Rb2Pt (Fm-3m)

This crystal was built from K2Pt (Fm-3m) by replacing K by Rb.

Structure relaxed by HSE06 in the program VASP. Also run on that structure: RPA@r2SCAN (VASP). Relaxed separately: r2SCAN (VASP) and the machine-learned potential MACE-MPA-0+D3(BJ).

Computing times, on virtual CPUs of a shared Intel Xeon server
Method | k-points | One run
HSE06 (VASP) | 7×7×7 | not given
r2SCAN (VASP) | 7×7×7 | not given
TASK (GPAW) | 7×7×7 | 70 s on 2 CPUs
TPSS (Quantum ESPRESSO) | 7×7×7 | not given
PBE0 (VASP) | 4×4×4 | not given
RPA@r2SCAN (VASP) | n/a | not given
MACE-MPA-0+D3(BJ) | n/a | under 1 s on 1 CPU
One run is the wall time to compute the 3-atom cell from scratch, at fixed geometry with those k-points, plus any analysis of its bands, orbitals and charges, which differs between methods. The RPA's time for a cell covers about twenty starts of its program, on the primitive cell and several k-meshes, which count as one run.

Spin-orbit coupling is left out of the properties listed below, though the crystal holds Pt. The RPA's numerical error is about 5 meV per atom in a crystal with a clear gap and 15 in one without, or at times three times that, so it doesn't resolve smaller differences.

Property | Method and value
Band gap (eV) | HSE06 gives 2.35, r2SCAN gives 1.71
Formation energy (eV/atom) | HSE06 gives 0.006, r2SCAN gives −0.023, RPA@r2SCAN gives −0.053, MACE-MPA-0+D3(BJ) gives 0.163
Volume per atom (Å³) | HSE06 gives 42.32, r2SCAN gives 40.60, MACE-MPA-0+D3(BJ) gives 41.79
Bulk modulus (GPa) | MACE-MPA-0+D3(BJ) gives 11
Harmonic-mean electron mass (m_e) | r2SCAN gives 0.634
Shear modulus (GPa) | MACE-MPA-0+D3(BJ) gives 5
Debye temperature from elasticity (K) | MACE-MPA-0+D3(BJ) gives 93
Highest TO phonon at Γ (cm⁻¹) | MACE-MPA-0+D3(BJ) gives 72

LDA in the program GPAW disagrees on the volume per atom, giving 36.02 Å³. Local-orbital PBEsol in the program GPAW disagrees on the band gap, giving 1.00 eV.

At 0 K, PBEsol in the program Quantum ESPRESSO finds no imaginary vibration at the zone centre.

The crystal is cubic (Fm-3m). Its primitive cell in POSCAR format:
Rb2Pt
1.0
0 3.9892 3.9892
3.9892 0 3.9892
3.9892 3.9892 0
Rb Pt
2 1
Direct
0.25 0.25 0.25
0.75 0.75 0.75
0 0 0